Relaxed structures: Ti2TaC2

In Ti2TaC2, every Ti atom was replaced by Sc, V or Zr. Each began in the structure of Ti2TaC2, and the atoms and the lattice relaxed within its symmetry.

Ti2TaC2 (C2/c), relaxed in PBEsol (our DFT code):
{"group": "C2/c", "cell": {"a": 5.293, "b": 9.161, "c": 5.309, "beta": 108.76}, "sites": [["C", "8f", 0.2477, 0.0856, 0.5016], ["Ta", "4e", 0, 0.4293, 0.75], ["Ti", "4e", 0, 0.0699, 0.75], ["Ti", "4e", 0, 0.2482, 0.25]]}

Ti2TaC2 (C2/c), relaxed in r2SCAN+SOC (our DFT code):
{"group": "C2/c", "cell": {"a": 5.321, "b": 9.256, "c": 5.336, "beta": 108.6}, "sites": [["C", "8f", 0.2484, 0.0856, 0.5014], ["Ta", "4e", 0, 0.4311, 0.75], ["Ti", "4e", 0, 0.0693, 0.75], ["Ti", "4e", 0, 0.2477, 0.25]]}

Ti2TaC2 (C2/c), relaxed in OFR2 (VASP):
{"group": "C2/c", "cell": {"a": 5.315, "b": 9.212, "c": 5.329, "beta": 108.69}, "sites": [["C", "8f", 0.2474, 0.0854, 0.0015], ["Ta", "4e", 0, 0.4293, 0.25], ["Ti", "4e", 0, 0.0705, 0.25], ["Ti", "4e", 0, 0.248, 0.75]]}

Ti2TaC2 (C2/c), relaxed in HSE06 (our DFT code):
{"group": "C2/c", "cell": {"a": 5.298, "b": 9.228, "c": 5.315, "beta": 108.69}, "sites": [["C", "8f", 0.2468, 0.0864, 0.5011], ["Ta", "4e", 0, 0.4315, 0.75], ["Ti", "4e", 0, 0.0677, 0.75], ["Ti", "4e", 0, 0.2482, 0.25]]}

Sc2TaC2 (C2/c), relaxed in OFR2 (VASP):
{"group": "C2/c", "cell": {"a": 5.571, "b": 9.72, "c": 5.588, "beta": 107.82}, "sites": [["C", "8f", 0.2342, 0.4205, 0.4979], ["Sc", "4e", 0, 0.0813, 0.75], ["Sc", "4e", 0, 0.242, 0.25], ["Ta", "4e", 0, 0.4402, 0.75]]}

V2TaC2 (C2/c), relaxed in r2SCAN+SOC (our DFT code):
{"group": "C2/c", "cell": {"a": 5.21, "b": 8.764, "c": 5.212, "beta": 110.86}, "sites": [["C", "8f", 0.2414, 0.0859, 0.5033], ["Ta", "4e", 0, 0.4163, 0.75], ["V", "4e", 0, 0.0667, 0.75], ["V", "4e", 0, 0.2508, 0.25]]}

V2TaC2 (C2/c), relaxed in OFR2 (VASP):
{"group": "C2/c", "cell": {"a": 5.206, "b": 8.747, "c": 5.206, "beta": 110.89}, "sites": [["C", "8f", 0.2409, 0.0858, 0.5037], ["Ta", "4e", 0, 0.4148, 0.75], ["V", "4e", 0, 0.0678, 0.75], ["V", "4e", 0, 0.2509, 0.25]]}

Zr2TaC2 (C2/c), relaxed in r2SCAN+SOC (our DFT code):
{"group": "C2/c", "cell": {"a": 5.588, "b": 9.954, "c": 5.578, "beta": 107.73}, "sites": [["C", "8f", 0.2377, 0.4188, 0.0007], ["Ta", "4e", 0, 0.4405, 0.25], ["Zr", "4e", 0, 0.0763, 0.25], ["Zr", "4e", 0, 0.246, 0.75]]}

Zr2TaC2 (C2/c), relaxed in OFR2 (VASP):
{"group": "C2/c", "cell": {"a": 5.577, "b": 9.897, "c": 5.568, "beta": 107.84}, "sites": [["C", "8f", 0.2387, 0.4188, 0.0008], ["Ta", "4e", 0, 0.4392, 0.25], ["Zr", "4e", 0, 0.0772, 0.25], ["Zr", "4e", 0, 0.2461, 0.75]]}

Zr2TaC2 (C2/c), held on the lattice of Ti2TaC2, relaxed in r2SCAN (our DFT code):
{"group": "C2/c", "cell": {"a": 5.323, "b": 9.255, "c": 5.339, "beta": 108.64}, "sites": [["C", "8f", 0.2412, 0.4219, 0.0016], ["Ta", "4e", 0, 0.43, 0.25], ["Zr", "4e", 0, 0.0876, 0.25], ["Zr", "4e", 0, 0.2465, 0.75]]}

Zr2TaC2 (C2/c), held on the lattice of Ti2TaC2, relaxed in PBEsol (our DFT code):
{"group": "C2/c", "cell": {"a": 5.293, "b": 9.161, "c": 5.309, "beta": 108.76}, "sites": [["C", "8f", 0.242, 0.4221, 0.5018], ["Ta", "4e", 0, 0.4285, 0.75], ["Zr", "4e", 0, 0.0881, 0.75], ["Zr", "4e", 0, 0.2468, 0.25]]}

Zr2TaC2 (C2/c), held on the lattice of Ti2TaC2, relaxed in r2SCAN+SOC (our DFT code):
{"group": "C2/c", "cell": {"a": 5.321, "b": 9.256, "c": 5.336, "beta": 108.6}, "sites": [["C", "8f", 0.2411, 0.4218, 0.5017], ["Ta", "4e", 0, 0.4302, 0.75], ["Zr", "4e", 0, 0.0877, 0.75], ["Zr", "4e", 0, 0.2465, 0.25]]}

Zr2TaC2 (C2/c), held on the lattice of Ti2TaC2, relaxed in OFR2 (VASP):
{"group": "C2/c", "cell": {"a": 5.315, "b": 9.212, "c": 5.329, "beta": 108.67}, "sites": [["C", "8f", 0.2421, 0.422, 0.0016], ["Ta", "4e", 0, 0.4285, 0.25], ["Zr", "4e", 0, 0.0883, 0.25], ["Zr", "4e", 0, 0.2468, 0.75]]}

Zr2TaC2 (C2/c), held on the lattice of Ti2TaC2, relaxed in HSE06 (our DFT code):
{"group": "C2/c", "cell": {"a": 5.299, "b": 9.225, "c": 5.316, "beta": 108.68}, "sites": [["C", "8f", 0.2418, 0.4213, 0.5017], ["Ta", "4e", 0, 0.4305, 0.75], ["Zr", "4e", 0, 0.0865, 0.75], ["Zr", "4e", 0, 0.2467, 0.25]]}
